Relaxed structures: YCd2BiO6

In YCd2BiO6, every Bi atom was replaced by P, As or Sb. Each began in the structure of YCd2BiO6, and the atoms and the lattice relaxed within its symmetry.

YCd2BiO6 (R3), relaxed in HSE06:
{"group": "R3", "cell": {"a": 5.667, "c": 14.886}, "sites": [["Bi", "3a", 0, 0, 0.4942], ["Cd", "3a", 0, 0, 0.2758], ["Cd", "3a", 0, 0, 0.7792], ["O", "9b", 0.0462, 0.3374, 0.5648], ["O", "9b", 0.0579, 0.6892, 0.0704], ["Y", "3a", 0, 0, 0.9996]]}

YCd2BiO6 (R3), relaxed in r2SCAN+rVV10:
{"group": "R3", "cell": {"a": 5.677, "c": 14.797}, "sites": [["Bi", "3a", 0, 0, 0.4949], ["Cd", "3a", 0, 0, 0.2757], ["Cd", "3a", 0, 0, 0.779], ["O", "9b", 0.0466, 0.3404, 0.5651], ["O", "9b", 0.0567, 0.6875, 0.0697], ["Y", "3a", 0, 0, 0.0003]]}

YCd2BiO6 (R3), relaxed in HISS:
{"group": "R3", "cell": {"a": 5.635, "c": 14.793}, "sites": [["Bi", "3a", 0, 0, 0.4943], ["Cd", "3a", 0, 0, 0.2756], ["Cd", "3a", 0, 0, 0.7786], ["O", "9b", 0.0451, 0.3352, 0.5647], ["O", "9b", 0.0587, 0.6885, 0.0709], ["Y", "3a", 0, 0, 0.9993]]}

YCd2PO6 (R-3), relaxed in HSE06:
{"group": "R-3", "cell": {"a": 5.387, "c": 13.294}, "sites": [["Cd", "6c", 0, 0, 0.2433], ["O", "18f", 0.0471, 0.281, 0.0751], ["P", "3a", 0, 0, 0], ["Y", "3b", 0, 0, 0.5]]}

YCd2PO6 (R-3), relaxed in r2SCAN+rVV10:
{"group": "R-3", "cell": {"a": 5.394, "c": 13.227}, "sites": [["Cd", "6c", 0, 0, 0.2435], ["O", "18f", 0.0476, 0.2813, 0.0754], ["P", "3a", 0, 0, 0], ["Y", "3b", 0, 0, 0.5]]}

YCd2PO6 (R-3), relaxed in HISS:
{"group": "R-3", "cell": {"a": 5.365, "c": 13.219}, "sites": [["Cd", "6c", 0, 0, 0.2427], ["O", "18f", 0.0454, 0.2798, 0.075], ["P", "3a", 0, 0, 0], ["Y", "3b", 0, 0, 0.5]]}

YCd2AsO6 (R3), relaxed in HSE06:
{"group": "R3", "cell": {"a": 5.456, "c": 14.012}, "sites": [["As", "3a", 0, 0, 0.5072], ["Cd", "3a", 0, 0, 0.2311], ["Cd", "3a", 0, 0, 0.7364], ["O", "9b", 0.0394, 0.7519, 0.5874], ["O", "9b", 0.0805, 0.364, 0.1022], ["Y", "3a", 0, 0, 0.0022]]}

YCd2AsO6 (R3), relaxed in r2SCAN+rVV10:
{"group": "R3", "cell": {"a": 5.47, "c": 13.856}, "sites": [["As", "3a", 0, 0, 0.5064], ["Cd", "3a", 0, 0, 0.2357], ["Cd", "3a", 0, 0, 0.7379], ["O", "9b", 0.0397, 0.7518, 0.5872], ["O", "9b", 0.0811, 0.365, 0.1005], ["Y", "3a", 0, 0, 0.0026]]}

YCd2AsO6 (R3), relaxed in HISS:
{"group": "R3", "cell": {"a": 5.43, "c": 13.922}, "sites": [["As", "3a", 0, 0, 0.507], ["Cd", "3a", 0, 0, 0.2322], ["Cd", "3a", 0, 0, 0.7362], ["O", "9b", 0.0382, 0.752, 0.587], ["O", "9b", 0.0805, 0.3654, 0.1022], ["Y", "3a", 0, 0, 0.0023]]}

YCd2SbO6 (R3), relaxed in r2SCAN+rVV10:
{"group": "R3", "cell": {"a": 5.589, "c": 14.464}, "sites": [["Cd", "3a", 0, 0, 0.2701], ["Cd", "3a", 0, 0, 0.7745], ["O", "9b", 0.0106, 0.3916, 0.232], ["O", "9b", 0.0684, 0.6961, 0.074], ["Sb", "3a", 0, 0, 0.4934], ["Y", "3a", 0, 0, 0.9987]]}

YCd2SbO6 (R3), relaxed in HISS:
{"group": "R3", "cell": {"a": 5.556, "c": 14.487}, "sites": [["Cd", "3a", 0, 0, 0.225], ["Cd", "3a", 0, 0, 0.7292], ["O", "9b", 0.0288, 0.7355, 0.5922], ["O", "9b", 0.0587, 0.346, 0.1021], ["Sb", "3a", 0, 0, 0.507], ["Y", "3a", 0, 0, 0.0016]]}

YCd2SbO6 (R3), held on the lattice of YCd2BiO6, relaxed in HSE06:
{"group": "R3", "cell": {"a": 5.667, "c": 14.887}, "sites": [["Cd", "3a", 0, 0, 0.2719], ["Cd", "3a", 0, 0, 0.7786], ["O", "9b", 0.0121, 0.3929, 0.2302], ["O", "9b", 0.0696, 0.6969, 0.0742], ["Sb", "3a", 0, 0, 0.4921], ["Y", "3a", 0, 0, 0.9988]]}

YCd2SbO6 (R3), held on the lattice of YCd2BiO6, relaxed in PBEsol:
{"group": "R3", "cell": {"a": 5.671, "c": 14.867}, "sites": [["Cd", "3a", 0, 0, 0.2724], ["Cd", "3a", 0, 0, 0.7789], ["O", "9b", 0.0091, 0.3902, 0.2307], ["O", "9b", 0.0673, 0.6957, 0.0734], ["Sb", "3a", 0, 0, 0.4923], ["Y", "3a", 0, 0, 0.9985]]}

YCd2SbO6 (R3), held on the lattice of YCd2BiO6, relaxed in r2SCAN:
{"group": "R3", "cell": {"a": 5.688, "c": 14.89}, "sites": [["Cd", "3a", 0, 0, 0.2215], ["Cd", "3a", 0, 0, 0.7278], ["O", "9b", 0.0301, 0.7363, 0.5928], ["O", "9b", 0.0594, 0.3447, 0.103], ["Sb", "3a", 0, 0, 0.5077], ["Y", "3a", 0, 0, 0.0012]]}

YCd2SbO6 (R3), held on the lattice of YCd2BiO6, relaxed in r2SCAN+rVV10:
{"group": "R3", "cell": {"a": 5.677, "c": 14.797}, "sites": [["Cd", "3a", 0, 0, 0.2717], ["Cd", "3a", 0, 0, 0.7774], ["O", "9b", 0.0113, 0.3925, 0.2308], ["O", "9b", 0.0693, 0.6965, 0.0739], ["Sb", "3a", 0, 0, 0.4926], ["Y", "3a", 0, 0, 0.9987]]}

YCd2SbO6 (R3), held on the lattice of YCd2BiO6, relaxed in HISS:
{"group": "R3", "cell": {"a": 5.635, "c": 14.792}, "sites": [["Cd", "3a", 0, 0, 0.2222], ["Cd", "3a", 0, 0, 0.7281], ["O", "9b", 0.029, 0.7365, 0.5921], ["O", "9b", 0.0597, 0.347, 0.1033], ["Sb", "3a", 0, 0, 0.5077], ["Y", "3a", 0, 0, 0.0014]]}
